RbTlLi2Cd2Te4 (C222)

This crystal was modelled from CsLiCdTe2 (I-4m2) by replacing 50% of the Cs by Rb in an ordered pattern, then replacing Cs by Tl.

The geometry is from PBEsol (our DFT code, 420 eV cutoff) under symmetry constraints. Values from the hybrid HSE06 (our DFT code) and the machine-learned potential MACE-MPA-0 follow a separate relaxation.

Computing times, on virtual CPUs of a shared AMD EPYC server
Method | k-points | One run
PBEsol (our DFT code) | 4×4×4 | 55 s on 1 CPU
r2SCAN (our DFT code) | 4×4×4 | 52 s on 1 CPU
TASK (VASP) | 4×4×4 | not given
HSE06 (our DFT code) | 3×3×3 | 74 s on 2 CPUs
MN12-SX (VASP) | 3×3×3 | not given
MACE-MPA-0 | n/a | under 1 s on 1 CPU
One run is the wall time to compute the 10-atom cell from scratch, at fixed geometry with those k-points, plus any analysis of its bands, orbitals and charges, which differs between methods. Semilocal runs correct the energies, forces and stresses of HSE06 (our DFT code) for a coarse k-mesh, and a single run's time leaves them out.

Spin-orbit coupling is left out of the properties listed below, though the crystal holds Te and Tl. The HSE06 k-mesh is coarse, which can put its gap about 0.05 eV off.

data_RbTlLi2Cd2Te4
_symmetry_space_group_name_H-M 'C222'
_symmetry_Int_Tables_number 21
_cell_length_a 6.323
_cell_length_b 14.921
_cell_length_c 6.322
_cell_angle_alpha 90
_cell_angle_beta 90
_cell_angle_gamma 90
loop_
_atom_site_label
_atom_site_fract_x
_atom_site_fract_y
_atom_site_fract_z
Li1 0.25 0.25 0.2497
Cd1 0.25 0.75 0.2494
Te1 0 0.1338 0.5
Te2 0 0.3668 0
Rb1 0 0 0
Tl1 0 0.5 0.5

Property | PBEsol | HSE06 | MACE-MPA-0
Band gap (eV) | 1.48 | 2.23 | n/a
Formation energy (eV/atom) | −0.679 | −0.836 | −0.736
Volume per atom (Å³) | 29.82 | 31.74 | 33.36
Bulk modulus (GPa) | 24 | n/a | n/a
Harmonic-mean electron mass (m_e) | 0.350 | 0.387 | n/a
Mean electronic permittivity | 8.36 | n/a | n/a

In PBEsol the gap is indirect; the valence edge is mainly Te p. TASK in the program VASP disagrees on the harmonic-mean electron mass, giving 0.549 m_e.

At 0 K, PBEsol finds a vibration that is very soft or unstable, though PBEsol in the program VASP finds no imaginary vibration at the zone centre.